Relaxed structures: RuSe2

In RuSe2, every Ru atom was replaced by Rh, Os or Ir. Each began in the structure of RuSe2, and the atoms and the lattice relaxed within its symmetry.

RhSe2 (Pa-3), relaxed in PBE (VASP):
{"group": "Pa-3", "cell": {"a": 6.083}, "sites": [["Rh", "4a", 0, 0, 0], ["Se", "8c", 0.1226, 0.6226, 0.8774]]}

OsSe2 (Pa-3), relaxed in PBE (VASP):
{"group": "Pa-3", "cell": {"a": 6.013}, "sites": [["Os", "4a", 0, 0, 0], ["Se", "8c", 0.1224, 0.6224, 0.8776]]}

IrSe2 (Pa-3), relaxed in PBE (VASP):
{"group": "Pa-3", "cell": {"a": 6.095}, "sites": [["Ir", "4a", 0, 0, 0], ["Se", "8c", 0.129, 0.629, 0.871]]}
